Relaxed structures: Sr6SiGeO2

The amount of N in Sr6SiGeO2 was varied, by putting it in place of one O atom in cells of 40 and 20 atoms. In each cell the atoms and the lattice relaxed.

Sr6SiGeO2 (Imm2), relaxed in PBEsol (VASP):
{"group": "Imm2", "cell": {"a": 7.06, "b": 10.002, "c": 7.098}, "sites": [["Ge", "2b", 0, 0.5, 0.0051], ["O", "4d", 0, 0.25, 0.5], ["Si", "2a", 0, 0, 0.9948], ["Sr", "2a", 0, 0, 0.4366], ["Sr", "2b", 0, 0.5, 0.5629], ["Sr", "8e", 0.2498, 0.2171, 0.7502]]}

N substituting for O in Sr6SiGeO2 (Imm2), 12.5% N, relaxed in PBEsol (VASP):
40
Lattice="7.0771 0 7.1056 7.0771 0 -7.1056 -7.0771 10.0151 0" pbc="T T T"
Sr 5.322 2.847 -5.299
Sr 1.771 7.228 -5.326
Sr 7.077 0.037 -4.02
N 7.077 2.504 -3.553
Si 3.501 5.041 -3.571
O 0 7.502 -3.554
Ge 3.574 9.984 -3.536
Sr 0 5.01 -3.17
Sr 7.077 4.971 -3.092
Sr 1.772 2.211 -1.768
Sr 5.326 2.16 -1.802
Sr 8.828 2.16 -1.802
Sr -1.762 7.805 -1.782
Sr 1.762 7.805 -1.782
Sr 5.308 7.794 -1.778
Sr 3.539 4.999 -0.412
O 3.539 2.504 0
O 10.616 2.504 0
Ge 0 5.049 -0.01
O -3.537 7.511 0
O 3.537 7.511 0
Si 0 9.971 0.012
Ge 7.077 5.029 0.082
Sr 3.538 0.008 0.408
Sr 10.616 0.008 0.408
Sr 1.755 2.847 1.807
Sr 5.303 2.797 1.771
Sr 8.851 2.797 1.771
Sr -1.764 7.219 1.782
Sr 1.764 7.219 1.782
Sr 5.306 7.228 1.78
Sr 0 10.013 3.168
Si 3.576 5.041 3.535
O 7.077 2.504 3.553
O 0 7.522 3.553
Ge 3.503 9.984 3.57
Sr 5.305 2.211 5.338
Sr 1.769 7.794 5.327
Sr 3.538 4.999 6.694
Si 0 9.992 7.02

N substituting for O in Sr6SiGeO2 (Imm2), 25% N, relaxed in PBEsol (VASP):
20
Lattice="7.1091 0 0 0 -0.0023 -7.1401 0 9.993 0.0033" pbc="T T T"
Ge 0 5.059 -7.103
Sr 3.555 0.015 -6.762
Sr 1.765 2.812 -5.327
Sr 5.344 2.812 -5.327
Sr 1.773 7.237 -5.345
Sr 5.336 7.237 -5.345
Sr 0 0.026 -3.98
N 0 2.497 -3.568
Si 3.555 5.063 -3.57
O 0 7.494 -3.568
Ge 3.555 9.929 -3.567
Sr 0 4.969 -3.163
Sr 1.76 2.182 -1.805
Sr 5.349 2.182 -1.805
Sr 1.772 7.75 -1.791
Sr 5.337 7.75 -1.791
Sr 3.555 4.979 -0.381
O 3.555 2.498 0.001
O 3.555 7.494 0.002
Si 0 9.923 -0.033
